Computed properties of La3ZnAg2 (P-3m1)

This crystal was derived from LaZn (Pm-3m) by replacing 66.7% of the Zn by Ag in an ordered pattern.

We optimised the atoms and lattice with plane-wave r2SCAN in VASP, keeping the symmetry. For comparison we relaxed it with PBEsol (VASP) and the machine-learned potential PET-OMAD-S.

Computing times, on virtual CPUs of a shared server
Method | k-points | One run
r2SCAN (VASP) | 9×9×6 | 3.2 min on 6 CPUs
PBEsol (VASP) | 9×9×6 | 3.4 min on 1 CPU
PET-OMAD-S | n/a | under 1 s on 1 CPU
One run is the wall time to compute the 6-atom cell from scratch, at fixed geometry with those k-points, plus any analysis of its bands, orbitals and charges, which differs between methods.

The density of states is a broadened average over interpolated bands, and can be 20% or more from the value at the Fermi level itself.

data_La3ZnAg2
_symmetry_space_group_name_H-M 'P-3m1'
_symmetry_Int_Tables_number 164
_cell_length_a 5.371
_cell_length_b 5.371
_cell_length_c 6.583
_cell_angle_alpha 90
_cell_angle_beta 90
_cell_angle_gamma 120
loop_
_atom_site_label
_atom_site_fract_x
_atom_site_fract_y
_atom_site_fract_z
Ag1 0.3333 0.6667 0.1765
Zn1 0 0 0.5
La1 0 0 0
La2 0.6667 0.3333 0.3341

Formation energy (eV/atom): r2SCAN gives −0.293, PBEsol gives −0.236, PET-OMAD-S gives −0.342
Volume per atom (Å³): r2SCAN gives 27.42, PBEsol gives 26.08, PET-OMAD-S gives 26.21
Bulk modulus (GPa): PET-OMAD-S gives 52
Density of states within 0.4 eV of E_F (states/eV per atom): r2SCAN gives 0.93, PBEsol gives 1.03

It has no band gap in r2SCAN. r2SCAN in the program GPAW has no result, as it didn't converge within the allowed steps.

At 0 K, PET-OMAD-S finds it unstable, with imaginary vibration in a supercell of 48 atoms (down to 29i cm⁻¹).